Cubic SiC2P4 from first principles

This crystal was built from SiC2N4 (Pn-3m) by replacing N by P.

Method
r2SCAN: meta-GGA DFT (our DFT code), gave the structure
PBEsol: plane-wave DFT (our DFT code), relaxed for itself
PET-MAD-S 1.6: machine-learned potential, relaxed for itself
MS0: meta-GGA DFT (VASP), relaxed for itself

Computing times, on virtual CPUs of a shared AMD EPYC server
Method | k-points | One run
r2SCAN (our DFT code) | 4×4×4 | 43 s on 1 CPU
r2SCAN (GPAW) | 4×4×4 | not given
PBEsol (our DFT code) | 4×4×4 | 26 s on 1 CPU
r2SCAN+SOC (our DFT code) | 4×4×4 | 93 s on 2 CPUs
MS0 (VASP) | 4×4×4 | not given
N12-SX (VASP) | 2×2×2 | not given
HSE06 (VASP) | 2×2×2 | not given
PET-MAD-S 1.6 | n/a | under 1 s on 1 CPU
One run is the wall time to compute the 14-atom cell from scratch, at fixed geometry with those k-points, plus any analysis of its bands, orbitals and charges, which differs between methods.

A machine-learned potential finds that this structure, once disturbed, distorts and gains at least 672 meV per atom. The formation energy's elemental references include diamond-cubic C and orthorhombic P. MS0 is the first meta-GGA “made simple”. The density of states is a broadened average over interpolated bands, and can be 20% or more from the value at the Fermi level itself.

Structure
The crystal is cubic (Pn-3m). Its primitive cell in extended XYZ format, in Å:
14
Lattice="8.8483 0 0 0 8.8483 0 0 0 8.8483" pbc="T T T"
C 6.636 6.636 6.636
C 6.636 2.212 2.212
C 2.212 2.212 6.636
C 2.212 6.636 2.212
P 7.572 7.572 7.572
P 5.701 5.701 5.701
P 5.701 3.148 3.148
P 7.572 1.277 1.277
P 1.277 1.277 7.572
P 3.148 3.148 5.701
P 3.148 5.701 3.148
P 1.277 7.572 1.277
Si 0 0 0
Si 4.424 4.424 4.424

Properties
Property | r2SCAN | PBEsol | PET-MAD-S 1.6 | MS0
Formation energy (eV/atom) | 1.536 | 1.573 | 1.432 | 1.699
Volume per atom (Å³) | 49.48 | 52.48 | 50.08 | 48.72
Density of states within 0.4 eV of E_F (states/eV per atom) | 0.54 | 0.69 | n/a | 0.54

It has no band gap in r2SCAN.

Stability
At 0 K, PBEsol finds it unstable, with imaginary vibration at the zone centre (down to 326i cm⁻¹). In r2SCAN it is unstable against its elements.